Relaxed structures: Mg2Zn3S4Se

One point defect at a time was put into Mg2Zn3S4Se: S vacancy (site 2 of 4); S vacancy (site 3 of 4); S vacancy (site 4 of 4). The perfect cell has 30 atoms. Its lattice was held, and the atoms relaxed.

Mg2Zn3S4Se (Cm), relaxed in r2SCAN+rVV10:
{"group": "Cm", "cell": {"a": 20.371, "b": 3.91, "c": 5.528, "beta": 105.74}, "sites": [["Mg", "2a", 0.1975, 0, 0.1912], ["Mg", "2a", 0.298, 0.5, 0.7906], ["S", "2a", 0.0022, 0.5, 0.7624], ["S", "2a", 0.0977, 0, 0.3572], ["S", "2a", 0.1944, 0.5, 0.9294], ["S", "2a", 0.3017, 0, 0.5371], ["Se", "2a", 0.404, 0.5, 0.1627], ["Zn", "2a", 0.0043, 0, 0.0026], ["Zn", "2a", 0.0957, 0.5, 0.5925], ["Zn", "2a", 0.4042, 0, 0.4244]]}

A neutral S vacancy (site 2 of 4) in Mg2Zn3S4Se (Cm), 30-atom cell, relaxed in HSE06:
29
Lattice="-1.5166 -3.9409 5.361 1.5166 -7.8818 -5.361 8.7374 1.9704 5.3659" pbc="T T T"
Zn 2.601 -5.501 -2.391
Mg 6.4 -5.906 -1.006
S 2.246 -3.871 -0.82
Zn 0.63 -8.111 -0.274
Zn 0.047 -3.967 0.106
Zn 0.063 -0.089 0.068
S 5.976 -7.89 0.346
S 6.054 -3.928 0.374
Mg 3.585 -7.928 0.954
S -0.231 -6.023 1.228
Mg 3.714 -3.893 1.171
S -0.336 -9.868 1.251
S -0.35 -1.991 1.405
Zn 7.632 -7.896 2.073
Zn 7.691 -3.941 2.085
S 3.321 -5.957 2.416
S 3.289 -9.854 2.465
S 3.166 -1.935 2.573
Zn 1.069 -5.836 3.17
Se 7.401 -5.925 3.501
Se 7.291 -1.97 3.496
Zn 0.888 -1.756 3.51
Mg 4.939 -5.936 4.302
Mg 4.855 -1.982 4.338
S 0.722 -3.945 4.547
S 4.559 -3.979 5.712
Mg 2.212 -3.996 6.49
Zn 6.262 -3.999 7.377
Se 5.775 -2.028 8.819

A neutral S vacancy (site 2 of 4) in Mg2Zn3S4Se (Cm), 30-atom cell, relaxed in PBEsol (doubtful: it relaxed to a cell whose proportions differ from the given one's by over 8%):
29
Lattice="-1.5031 -3.9041 5.3128 1.5031 -7.8082 -5.3128 8.6779 1.952 5.3228" pbc="T T T"
Zn 2.57 -5.44 -2.375
Mg 6.366 -5.852 -0.992
S 2.216 -3.821 -0.823
Zn 0.639 -8.037 -0.268
Zn 0.056 -3.926 0.114
Zn 0.066 -0.095 0.071
S 5.929 -7.813 0.379
S 6.021 -3.889 0.405
Mg 3.499 -7.864 0.878
S -0.329 -9.774 1.223
S -0.21 -5.987 1.193
Mg 3.673 -3.848 1.175
S -0.344 -1.973 1.399
Zn 7.585 -7.825 2.056
Zn 7.658 -3.901 2.071
S 3.279 -5.918 2.394
S 3.249 -9.755 2.452
S 3.098 -1.908 2.585
Zn 1.057 -5.781 3.132
Se 7.387 -5.869 3.476
Se 7.267 -1.949 3.471
Zn 0.845 -1.717 3.504
Mg 4.919 -5.888 4.254
Mg 4.832 -1.958 4.307
S 0.705 -3.905 4.487
S 4.546 -3.949 5.683
Mg 2.19 -3.962 6.433
Zn 6.249 -3.971 7.304
Se 5.766 -2.02 8.736

A neutral S vacancy (site 2 of 4) in Mg2Zn3S4Se (Cm), 30-atom cell, relaxed in r2SCAN:
29
Lattice="-1.5098 -3.9241 5.3378 1.5098 -7.8482 -5.3378 8.7079 1.962 5.3453" pbc="T T T"
Zn 2.579 -5.46 -2.391
Mg 6.382 -5.88 -0.998
S 2.229 -3.848 -0.822
Zn 0.661 -8.102 -0.302
Zn 0.047 -3.952 0.11
Zn 0.063 -0.096 0.067
S 5.956 -7.855 0.359
S 6.036 -3.91 0.389
Mg 3.558 -7.895 0.939
S -0.333 -9.828 1.236
S -0.222 -6.007 1.212
Mg 3.692 -3.869 1.173
S -0.349 -1.986 1.398
Zn 7.611 -7.864 2.066
Zn 7.676 -3.924 2.078
S 3.301 -5.933 2.412
S 3.263 -9.809 2.463
S 3.132 -1.921 2.58
Zn 1.057 -5.807 3.151
Se 7.393 -5.9 3.488
Se 7.277 -1.963 3.482
Zn 0.858 -1.729 3.511
Mg 4.932 -5.912 4.285
Mg 4.845 -1.974 4.323
S 0.712 -3.927 4.518
S 4.55 -3.963 5.701
Mg 2.198 -3.98 6.464
Zn 6.257 -3.986 7.344
Se 5.767 -2.024 8.78

A neutral S vacancy (site 2 of 4) in Mg2Zn3S4Se (Cm), 30-atom cell, relaxed in r2SCAN+rVV10:
29
Lattice="-1.5047 -3.9104 5.319 1.5047 -7.8207 -5.319 8.681 1.9552 5.3273" pbc="T T T"
Zn 2.566 -5.461 -2.369
Mg 6.364 -5.861 -0.998
S 2.222 -3.835 -0.816
Zn 0.653 -8.048 -0.287
Zn 0.051 -3.935 0.116
Zn 0.064 -0.095 0.068
S 5.933 -7.828 0.362
S 6.018 -3.898 0.39
Mg 3.528 -7.871 0.911
S -0.33 -9.789 1.226
S -0.214 -5.998 1.2
Mg 3.679 -3.855 1.174
S -0.345 -1.977 1.4
Zn 7.586 -7.837 2.057
Zn 7.656 -3.908 2.07
S 3.29 -5.92 2.399
S 3.253 -9.775 2.452
S 3.114 -1.913 2.575
Zn 1.056 -5.788 3.142
Se 7.375 -5.879 3.48
Se 7.258 -1.955 3.476
Zn 0.851 -1.702 3.51
Mg 4.918 -5.896 4.264
Mg 4.831 -1.965 4.307
S 0.71 -3.907 4.497
S 4.539 -3.953 5.68
Mg 2.192 -3.968 6.439
Zn 6.243 -3.978 7.314
Se 5.755 -2.022 8.746

A neutral S vacancy (site 3 of 4) in Mg2Zn3S4Se (Cm), 30-atom cell, relaxed in HSE06:
29
Lattice="-1.5166 -3.9409 5.361 1.5166 -7.8818 -5.361 8.7374 1.9704 5.3659" pbc="T T T"
Zn 1.474 -7.73 -5.088
Zn 2.284 -5.989 -2.477
Mg 6.303 -5.914 -1.042
S 2.26 -7.876 -0.881
S 2.268 -4.009 -0.915
Zn 0.125 -7.481 -0.183
Zn 0.105 -3.861 -0.008
S 6.07 -7.928 0.341
S 6.222 -3.967 0.407
Mg 3.727 -7.886 1.115
Mg 3.818 -3.974 1.064
S -0.332 -5.829 1.347
S -0.35 -1.968 1.348
Zn 8.246 -4.067 1.939
Zn 7.667 -7.943 2.1
S 3.154 -9.855 2.439
S 3.309 -5.903 2.495
S 3.3 -2.016 2.461
Zn 1.052 -2.027 3.248
Zn 1.062 -5.909 3.28
Se 7.289 -5.904 3.437
Se 7.388 -2.095 3.39
Mg 4.943 -2.02 4.291
Mg 4.887 -5.922 4.379
S 0.629 -3.929 4.593
S 4.554 -3.934 5.755
Mg 2.198 -3.945 6.483
Zn 6.156 -3.953 7.502
Se 5.742 -1.976 8.936

A neutral S vacancy (site 3 of 4) in Mg2Zn3S4Se (Cm), 30-atom cell, relaxed in PBEsol (doubtful: it relaxed to a cell whose proportions differ from the given one's by over 8%):
29
Lattice="-1.5031 -3.9041 5.3128 1.5031 -7.8082 -5.3128 8.6779 1.952 5.3228" pbc="T T T"
Zn 1.436 -7.594 -4.975
Zn 2.23 -5.95 -2.484
Mg 6.259 -5.863 -1.04
S 2.231 -7.801 -0.9
S 2.238 -3.988 -0.938
Zn 0.125 -7.388 -0.187
Zn 0.11 -3.816 -0.012
S 6.042 -7.861 0.361
S 6.218 -3.936 0.438
Mg 3.792 -3.942 1.042
Mg 3.691 -7.809 1.1
S -0.326 -5.757 1.332
S -0.346 -1.944 1.324
Zn 8.248 -4.057 1.9
Zn 7.631 -7.884 2.089
S 3.088 -9.762 2.424
S 3.25 -2.005 2.45
S 3.258 -5.842 2.495
Zn 1.021 -2.021 3.216
Zn 1.029 -5.846 3.259
Se 7.378 -2.103 3.338
Se 7.26 -5.846 3.391
Mg 4.934 -2.009 4.243
Mg 4.868 -5.863 4.35
S 0.582 -3.89 4.551
S 4.54 -3.891 5.741
Mg 2.171 -3.91 6.417
Zn 6.139 -3.914 7.455
Se 5.729 -1.959 8.88

A neutral S vacancy (site 3 of 4) in Mg2Zn3S4Se (Cm), 30-atom cell, relaxed in r2SCAN:
29
Lattice="-1.5098 -3.9241 5.3378 1.5098 -7.8482 -5.3378 8.7079 1.962 5.3453" pbc="T T T"
Zn 1.448 -7.653 -5.022
Zn 2.25 -5.978 -2.493
Mg 6.282 -5.893 -1.04
S 2.242 -7.843 -0.89
S 2.252 -3.999 -0.927
Zn 0.128 -7.424 -0.19
Zn 0.108 -3.835 -0.013
S 6.056 -7.899 0.352
S 6.218 -3.955 0.419
Mg 3.707 -7.852 1.108
Mg 3.803 -3.96 1.055
S -0.328 -5.793 1.339
S -0.348 -1.956 1.336
Zn 8.259 -4.068 1.922
Zn 7.65 -7.92 2.096
S 3.121 -9.815 2.43
S 3.284 -5.876 2.495
S 3.276 -2.012 2.456
Zn 1.036 -2.027 3.232
Zn 1.045 -5.879 3.271
Se 7.278 -5.881 3.419
Se 7.383 -2.097 3.365
Mg 4.939 -2.016 4.27
Mg 4.881 -5.897 4.365
S 0.604 -3.911 4.575
S 4.548 -3.916 5.748
Mg 2.184 -3.931 6.451
Zn 6.148 -3.935 7.48
Se 5.736 -1.969 8.91

A neutral S vacancy (site 3 of 4) in Mg2Zn3S4Se (Cm), 30-atom cell, relaxed in r2SCAN+rVV10:
29
Lattice="-1.5047 -3.9104 5.319 1.5047 -7.8207 -5.319 8.681 1.9552 5.3273" pbc="T T T"
Zn 1.437 -7.587 -4.974
Zn 2.237 -5.96 -2.498
Mg 6.263 -5.875 -1.043
S 2.236 -7.814 -0.892
S 2.245 -3.996 -0.931
Zn 0.126 -7.41 -0.179
Zn 0.11 -3.82 -0.011
S 6.04 -7.874 0.349
S 6.203 -3.943 0.42
Mg 3.792 -3.951 1.046
Mg 3.696 -7.823 1.101
S -0.326 -5.772 1.337
S -0.345 -1.942 1.326
Zn 8.229 -4.055 1.905
Zn 7.631 -7.899 2.088
S 3.107 -9.781 2.419
S 3.264 -2.009 2.445
S 3.27 -5.855 2.49
Zn 1.028 -2.025 3.22
Zn 1.034 -5.856 3.267
Se 7.366 -2.098 3.35
Se 7.258 -5.862 3.405
Mg 4.928 -2.013 4.249
Mg 4.869 -5.874 4.349
S 0.591 -3.895 4.564
S 4.538 -3.901 5.733
Mg 2.179 -3.919 6.425
Zn 6.134 -3.917 7.462
Se 5.725 -1.961 8.891

A neutral S vacancy (site 4 of 4) in Mg2Zn3S4Se (Cm), 30-atom cell, relaxed in HSE06:
29
Lattice="-1.5166 -3.9409 5.361 1.5166 -7.8818 -5.361 8.7374 1.9704 5.3659" pbc="T T T"
Zn 2.62 -5.907 -2.129
Mg 6.455 -6.074 -0.87
S 2.323 -7.892 -0.817
S 2.282 -3.931 -0.832
Zn 0.088 -7.911 -0.001
Zn 0.082 -3.912 0.034
S 6.097 -3.975 0.35
Mg 3.775 -3.907 1.144
Mg 3.83 -7.918 1.155
S -0.306 -9.856 1.322
S -0.321 -5.923 1.278
Zn 7.367 -7.885 1.668
Zn 7.691 -3.951 2.096
S 3.387 -9.883 2.542
S 3.348 -5.926 2.454
S 3.326 -1.932 2.538
Zn 1.074 -5.925 3.193
Zn 1.022 -1.961 3.174
Se 7.306 -5.991 3.389
Se 7.273 -1.95 3.478
Mg 4.928 -5.91 4.332
S 0.736 -3.943 4.485
Mg 4.899 -1.811 4.468
Zn -1.467 -3.939 5.342
S 4.564 -3.902 5.693
Mg 2.226 -3.946 6.458
S 8.326 0.018 6.639
Zn 6.177 -3.921 7.432
Se 5.732 -1.909 8.752

A neutral S vacancy (site 4 of 4) in Mg2Zn3S4Se (Cm), 30-atom cell, relaxed in PBEsol (doubtful: it relaxed to a cell whose proportions differ from the given one's by over 8%):
29
Lattice="-1.5031 -3.9041 5.3128 1.5031 -7.8082 -5.3128 8.6779 1.952 5.3228" pbc="T T T"
Zn 2.592 -5.853 -2.113
S 2.295 -7.818 -0.821
Mg 6.422 -6.055 -0.821
S 2.251 -3.894 -0.841
Zn 0.094 -7.84 0
Zn 0.084 -3.877 0.03
S 6.069 -3.942 0.369
Mg 3.828 -7.852 1.142
Mg 3.741 -3.864 1.136
S -0.3 -9.765 1.304
S -0.319 -5.869 1.252
Zn 7.326 -7.812 1.646
Zn 7.654 -3.911 2.081
S 3.301 -5.874 2.442
S 3.353 -9.793 2.55
S 3.28 -1.911 2.544
Zn 0.996 -1.938 3.137
Zn 1.051 -5.873 3.154
Se 7.281 -5.944 3.35
Se 7.236 -1.931 3.447
Mg 4.906 -5.853 4.293
S 0.713 -3.906 4.421
Mg 4.875 -1.761 4.463
Zn -1.457 -3.897 5.288
S 4.544 -3.861 5.666
Mg 2.197 -3.909 6.398
S 8.262 0.02 6.571
Zn 6.152 -3.884 7.368
Se 5.707 -1.881 8.664

A neutral S vacancy (site 4 of 4) in Mg2Zn3S4Se (Cm), 30-atom cell, relaxed in r2SCAN:
29
Lattice="-1.5098 -3.9241 5.3378 1.5098 -7.8482 -5.3378 8.7079 1.962 5.3453" pbc="T T T"
Zn 2.601 -5.883 -2.118
Mg 6.457 -6.049 -0.851
S 2.305 -7.86 -0.818
S 2.269 -3.914 -0.834
Zn 0.083 -7.881 -0.005
Zn 0.086 -3.892 0.038
S 6.085 -3.956 0.365
Mg 3.758 -3.885 1.142
Mg 3.794 -7.888 1.164
S -0.3 -9.815 1.313
S -0.317 -5.899 1.266
Zn 7.306 -7.85 1.607
Zn 7.678 -3.937 2.096
S 3.326 -5.897 2.456
S 3.307 -1.922 2.545
S 3.369 -9.847 2.553
Zn 1.06 -5.9 3.177
Zn 1.005 -1.952 3.152
Se 7.294 -5.976 3.365
Se 7.265 -1.943 3.463
Mg 4.925 -5.883 4.318
S 0.727 -3.925 4.456
Mg 4.902 -1.805 4.46
Zn -1.46 -3.923 5.315
S 4.556 -3.886 5.686
Mg 2.213 -3.931 6.431
S 8.295 0.02 6.606
Zn 6.17 -3.901 7.407
Se 5.73 -1.889 8.704

A neutral S vacancy (site 4 of 4) in Mg2Zn3S4Se (Cm), 30-atom cell, relaxed in r2SCAN+rVV10:
29
Lattice="-1.5047 -3.9104 5.319 1.5047 -7.8207 -5.319 8.681 1.9552 5.3273" pbc="T T T"
Zn 2.595 -5.863 -2.109
S 2.305 -7.832 -0.81
Mg 6.432 -6.038 -0.841
S 2.26 -3.899 -0.83
Zn 0.091 -7.854 -0.003
Zn 0.084 -3.878 0.038
S 6.067 -3.943 0.364
Mg 3.747 -3.871 1.139
Mg 3.82 -7.862 1.154
S -0.298 -9.781 1.31
S -0.316 -5.88 1.258
Zn 7.279 -7.823 1.606
Zn 7.655 -3.922 2.089
S 3.316 -5.88 2.444
S 3.362 -9.81 2.545
S 3.289 -1.915 2.537
Zn 0.992 -1.942 3.141
Zn 1.057 -5.882 3.162
Se 7.276 -5.958 3.354
Se 7.238 -1.935 3.453
Mg 4.911 -5.862 4.301
S 0.722 -3.913 4.437
Mg 4.88 -1.788 4.449
Zn -1.458 -3.907 5.297
S 4.541 -3.871 5.665
Mg 2.203 -3.917 6.406
S 8.257 0.021 6.583
Zn 6.153 -3.888 7.38
Se 5.709 -1.88 8.673
